Relaxed structures: Fe5Si

In Fe5Si, a fraction x of the Si atoms was replaced by Ge. Every composition used one cell of 12 atoms with 2 of these sites, and the atoms and the lattice relaxed.

Fe5Si (C2/m), spin-polarized, relaxed in PBEsol (our DFT code):
{"group": "C2/m", "cell": {"a": 6.8, "b": 3.925, "c": 4.811, "beta": 90.01}, "sites": [["Fe", "2a", 0, 0, 0], ["Fe", "4i", 0.1666, 0.5, 0.3326], ["Fe", "4i", 0.1667, 0.5, 0.8321], ["Si", "2c", 0, 0, 0.5]]}

Fe5Si (C2/m), spin-polarized, relaxed in N12 (VASP):
{"group": "C2/m", "cell": {"a": 6.818, "b": 3.936, "c": 4.828, "beta": 90.02}, "sites": [["Fe", "2a", 0, 0, 0], ["Fe", "4i", 0.1666, 0.5, 0.3304], ["Fe", "4i", 0.1667, 0.5, 0.8309], ["Si", "2c", 0, 0, 0.5]]}

Fe5Si (C2/m), spin-polarized, relaxed in r2SCAN (our DFT code) (doubtful):
{"group": "C2/m", "cell": {"a": 6.942, "b": 4.009, "c": 4.947, "beta": 90.02}, "sites": [["Fe", "2a", 0, 0, 0], ["Fe", "4i", 0.1666, 0.5, 0.6752], ["Fe", "4i", 0.1666, 0.5, 0.1764], ["Si", "2c", 0, 0, 0.5]]}

Fe5Si (C2/m), spin-polarized, relaxed in HSE06 (our DFT code) (doubtful):
{"group": "C2/m", "cell": {"a": 7.086, "b": 4.094, "c": 5.018, "beta": 90.03}, "sites": [["Fe", "2a", 0, 0, 0], ["Fe", "4i", 0.1667, 0.5, 0.1766], ["Fe", "4i", 0.1667, 0.5, 0.6754], ["Si", "2c", 0, 0, 0.5]]}

Fe10SiGe (C2/m), spin-polarized, relaxed in N12 (VASP):
{"group": "C2/m", "cell": {"a": 11.871, "b": 3.953, "c": 6.849, "beta": 125.2}, "sites": [["Fe", "4i", 0.0857, 0.5, 0.2496], ["Fe", "4i", 0.0865, 0, 0.756], ["Fe", "4i", 0.1656, 0, 0.4987], ["Fe", "4i", 0.1656, 0.5, 0.9993], ["Fe", "4i", 0.2484, 0, 0.2491], ["Ge", "2d", 0, 0.5, 0.5], ["Si", "2a", 0, 0, 0]]}

Fe10SiGe (C2/m), spin-polarized, relaxed in r2SCAN (our DFT code) (doubtful):
{"group": "C2/m", "cell": {"a": 12.141, "b": 4.033, "c": 7.014, "beta": 124.98}, "sites": [["Fe", "4i", 0.0887, 0, 0.7526], ["Fe", "4i", 0.0895, 0.5, 0.2592], ["Fe", "4i", 0.1624, 0, 0.4969], ["Fe", "4i", 0.1625, 0.5, 0.995], ["Fe", "4i", 0.2479, 0.5, 0.7478], ["Ge", "2a", 0, 0, 0], ["Si", "2d", 0, 0.5, 0.5]]}

Fe10SiGe (C2/m), spin-polarized, relaxed in HSE06 (our DFT code) (doubtful):
{"group": "C2/m", "cell": {"a": 12.357, "b": 4.116, "c": 7.131, "beta": 125.24}, "sites": [["Fe", "4i", 0.0885, 0, 0.7529], ["Fe", "4i", 0.0895, 0.5, 0.2586], ["Fe", "4i", 0.1628, 0.5, 0.9947], ["Fe", "4i", 0.1628, 0, 0.4975], ["Fe", "4i", 0.2485, 0.5, 0.7486], ["Ge", "2a", 0, 0, 0], ["Si", "2d", 0, 0.5, 0.5]]}

Fe5Ge (C2/m), spin-polarized, relaxed in PBEsol (our DFT code):
{"group": "C2/m", "cell": {"a": 6.885, "b": 3.975, "c": 4.878, "beta": 90.02}, "sites": [["Fe", "2a", 0, 0, 0], ["Fe", "4i", 0.1666, 0.5, 0.3255], ["Fe", "4i", 0.1666, 0.5, 0.8336], ["Ge", "2c", 0, 0, 0.5]]}

Fe5Ge (C2/m), spin-polarized, relaxed in HSE06 (our DFT code) (doubtful):
{"group": "C2/m", "cell": {"a": 7.172, "b": 4.139, "c": 5.08, "beta": 90.02}, "sites": [["Fe", "2a", 0, 0, 0], ["Fe", "4i", 0.1666, 0.5, 0.8276], ["Fe", "4i", 0.1667, 0.5, 0.319], ["Ge", "2c", 0, 0, 0.5]]}
